Relaxed structures: Zr2TiSn2Se10

One point defect at a time was put into Zr2TiSn2Se10: Se vacancy (site 7 of 10); Zr-on-Sn antisite (site 1 of 2). The perfect cell has 45 atoms. Its lattice was held, and the atoms relaxed.

A neutral Se vacancy (site 7 of 10) in Zr2TiSn2Se10 (P3m1), 45-atom cell, relaxed in r2SCAN+D3(BJ):
44
Lattice="0 -6.5138 0 5.6411 -3.2569 0 0 0 30.8031" pbc="T T T"
Sn 3.614 -6.429 0.136
Sn 1.733 -3.173 0.135
Sn 5.499 -3.175 0.137
Se 5.5 -7.518 1.729
Se 3.619 -4.262 1.729
Se 1.741 -1.006 1.735
Se 3.735 -8.669 4.767
Se 1.853 -5.412 4.767
Se 5.614 -5.411 4.767
Ti 5.565 -9.718 6.206
Ti 3.683 -6.463 6.192
Ti 1.804 -3.204 6.189
Se 1.862 -7.587 7.624
Se 5.623 -7.586 7.625
Se 3.742 -4.331 7.624
Se 3.842 -8.73 10.637
Se 1.961 -5.473 10.637
Se 0.081 -2.217 10.637
Zr 0.082 -6.558 12.215
Zr 3.842 -6.558 12.215
Zr 1.962 -3.301 12.215
Se 1.964 -7.646 13.794
Se 0.084 -4.39 13.794
Se 3.845 -4.39 13.794
Se 3.942 -8.789 16.831
Se 2.069 -5.534 16.832
Se 0.187 -2.28 16.832
Zr 0.19 -6.622 18.402
Zr 3.949 -6.621 18.411
Zr 2.069 -3.364 18.411
Se 2.067 -7.706 20.004
Se 0.185 -4.457 19.981
Se 3.953 -4.444 19.982
Se 5.63 -5.797 23.002
Se 2.192 -5.238 23.002
Sn 5.436 -3.141 24.11
Sn 3.749 -6.27 24.854
Sn 1.661 -3.373 24.853
Se 1.653 -0.957 25.937
Se 5.448 -7.633 26.324
Se 3.691 -4.163 26.324
Se 1.729 -5.349 29.342
Se 5.496 -5.338 29.342
Se 3.605 -2.082 29.347

A neutral Zr-on-Sn antisite (site 1 of 2) in Zr2TiSn2Se10 (P3m1), 45-atom cell, relaxed in r2SCAN+D3(BJ):
{"group": "P31m", "cell": {"a": 6.514, "c": 30.803}, "sites": [["Se", "3c", 0, 0.3275, 0.9432], ["Se", "3c", 0, 0.3323, 0.1484], ["Se", "3c", 0, 0.3333, 0.3514], ["Se", "3c", 0, 0.3333, 0.5523], ["Se", "3c", 0, 0.3335, 0.7521], ["Se", "3c", 0, 0.6589, 0.0471], ["Se", "3c", 0, 0.666, 0.2519], ["Se", "3c", 0, 0.6666, 0.4539], ["Se", "3c", 0, 0.6667, 0.6547], ["Se", "3c", 0, 0.667, 0.8448], ["Sn", "1a", 0, 0, 0.2004], ["Sn", "2b", "1/3", "2/3", 0.2001], ["Sn", "2b", "1/3", "2/3", 0.993], ["Ti", "1a", 0, 0, 0.7987], ["Ti", "2b", "1/3", "2/3", 0.7984], ["Zr", "1a", 0, 0, 0.4027], ["Zr", "1a", 0, 0, 0.6035], ["Zr", "1a", 0, 0, 0.9999], ["Zr", "2b", "1/3", "2/3", 0.4027], ["Zr", "2b", "1/3", "2/3", 0.6035]]}

A neutral Zr-on-Sn antisite (site 1 of 2) in Zr2TiSn2Se10 (P3m1), 45-atom cell, relaxed in rVV10:
{"group": "P31m", "cell": {"a": 6.624, "c": 30.63}, "sites": [["Se", "3c", 0, 0.3163, 0.9409], ["Se", "3c", 0, 0.3319, 0.1458], ["Se", "3c", 0, 0.3333, 0.3504], ["Se", "3c", 0, 0.3333, 0.552], ["Se", "3c", 0, 0.3336, 0.7523], ["Se", "3c", 0, 0.6603, 0.0481], ["Se", "3c", 0, 0.6658, 0.2531], ["Se", "3c", 0, 0.6666, 0.4547], ["Se", "3c", 0, 0.6667, 0.6562], ["Se", "3c", 0, 0.6671, 0.8466], ["Sn", "1a", 0, 0, 0.1997], ["Sn", "2b", "1/3", "2/3", 0.1992], ["Sn", "2b", "1/3", "2/3", 0.9907], ["Ti", "1a", 0, 0, 0.7996], ["Ti", "2b", "1/3", "2/3", 0.7995], ["Zr", "1a", 0, 0, 0.0027], ["Zr", "1a", 0, 0, 0.4025], ["Zr", "1a", 0, 0, 0.604], ["Zr", "2b", "1/3", "2/3", 0.4025], ["Zr", "2b", "1/3", "2/3", 0.604]]}
